Tetragonal PbZnTe2 from first principles

The starting structure is that of CdZnTe2 (I-42d), with Cd replaced by Pb.

How was it computed?
Structure relaxed by r2SCAN in the program VASP. Also run on that structure: G0W0@r2SCAN (VASP). Relaxed separately: PBEsol (VASP) and the machine-learned potential PET-OMAD-S.

Computing times, on virtual CPUs of a shared Intel Xeon server
Method | k-points | One run
r2SCAN (VASP) | 5×5×5 | not given
r2SCAN (GPAW) | 5×5×5 | 11 min on 2 CPUs
PBEsol (VASP) | 5×5×5 | not given
r2SCAN+rVV10 (VASP) | 5×5×5 | not given
HSE06 (VASP) | 3×3×3 | not given
r2SCAN0 (VASP) | 3×3×3 | not given
G0W0@r2SCAN (VASP) | 3×3×3 | not given
evGW0@r2SCAN (VASP) | 2×2×2 | not given
PET-OMAD-S | n/a | under 1 s on 1 CPU
One run is the wall time to compute the 8-atom cell from scratch, at fixed geometry with those k-points, plus any analysis of its bands, orbitals and charges, which differs between methods. Semilocal runs correct the energies, forces and stresses of HSE06 (VASP) for a coarse k-mesh, and a single run's time leaves them out.

A machine-learned potential finds that this structure, once disturbed, distorts and gains at least 32 meV per atom. The G0W0@r2SCAN k-mesh misses a band edge, which was reached by a step of 0.12 eV along the r2SCAN bands. Spin-orbit coupling is left out of the properties listed below, though the crystal holds Pb and Te.

Where are the atoms?
Tetragonal, I-42d (No. 122), with a = 6.965 Å, c = 12.084 Å
Zn 4a (0, 0, 0)
Te 8d (1/4, 0.310, 0.3750)
Pb 4b (0, 0, 1/2)

Zn has 4 Te at 2.66 Å.

What does the calculation predict?
Property | r2SCAN | G0W0@r2SCAN | PBEsol | PET-OMAD-S
Band gap (eV) | 0.93 | 1.27 | 0.64 | n/a
Formation energy (eV/atom) | −0.379 | n/a | −0.209 | −0.213
Volume per atom (Å³) | 36.64 | n/a | 35.70 | 35.36
Harmonic-mean electron mass (m_e) | 0.429 | n/a | 0.416 | n/a
Harmonic-mean hole mass (m_e) | 0.57 | n/a | 0.57 | n/a

In r2SCAN the gap is indirect; the valence edge is mainly Te p. The self-consistent evGW0@r2SCAN in the program VASP gives a band gap of 1.30 eV. r2SCAN0 typically makes a semiconductor's gap 0.7 eV too wide. The hybrid r2SCAN0 in the program VASP disagrees on the band gap, giving 1.95 eV.

What is known of its stability?
At 0 K, PET-OMAD-S finds it unstable against strain.